Relaxed structures: TiGa3

In TiGa3, every Ti atom was replaced by Zr or Nb. Each began in the structure of TiGa3, and the atoms and the lattice relaxed within its symmetry.

TiGa3 (I4/mmm), relaxed in PBE (GPAW):
{"group": "I4/mmm", "cell": {"a": 3.809, "c": 8.825}, "sites": [["Ga", "2b", 0, 0, 0.5], ["Ga", "4d", 0, 0.5, 0.25], ["Ti", "2a", 0, 0, 0]]}

TiGa3 (I4/mmm), relaxed in LDA (VASP):
{"group": "I4/mmm", "cell": {"a": 3.704, "c": 8.595}, "sites": [["Ga", "2b", 0, 0, 0.5], ["Ga", "4d", 0, 0.5, 0.25], ["Ti", "2a", 0, 0, 0]]}

TiGa3 (I4/mmm), relaxed in r2SCAN (GPAW):
{"group": "I4/mmm", "cell": {"a": 3.765, "c": 8.731}, "sites": [["Ga", "2b", 0, 0, 0.5], ["Ga", "4d", 0, 0.5, 0.25], ["Ti", "2a", 0, 0, 0]]}

ZrGa3 (I4/mmm), relaxed in PBE (GPAW):
{"group": "I4/mmm", "cell": {"a": 3.918, "c": 9.166}, "sites": [["Ga", "2b", 0, 0, 0.5], ["Ga", "4d", 0, 0.5, 0.25], ["Zr", "2a", 0, 0, 0]]}

NbGa3 (I4/mmm), relaxed in PBE (GPAW):
{"group": "I4/mmm", "cell": {"a": 3.828, "c": 8.8}, "sites": [["Ga", "2b", 0, 0, 0.5], ["Ga", "4d", 0, 0.5, 0.25], ["Nb", "2a", 0, 0, 0]]}

NbGa3 (I4/mmm), relaxed in LDA (VASP):
{"group": "I4/mmm", "cell": {"a": 3.745, "c": 8.623}, "sites": [["Ga", "2b", 0, 0, 0.5], ["Ga", "4d", 0, 0.5, 0.25], ["Nb", "2a", 0, 0, 0]]}

ZrGa3 (I4/mmm), held on the lattice of TiGa3, relaxed in PBE (GPAW):
{"group": "I4/mmm", "cell": {"a": 3.809, "c": 8.825}, "sites": [["Ga", "2b", 0, 0, 0.5], ["Ga", "4d", 0, 0.5, 0.25], ["Zr", "2a", 0, 0, 0]]}

ZrGa3 (I4/mmm), held on the lattice of TiGa3, relaxed in r2SCAN (GPAW):
{"group": "I4/mmm", "cell": {"a": 3.765, "c": 8.731}, "sites": [["Ga", "2b", 0, 0, 0.5], ["Ga", "4d", 0, 0.5, 0.25], ["Zr", "2a", 0, 0, 0]]}
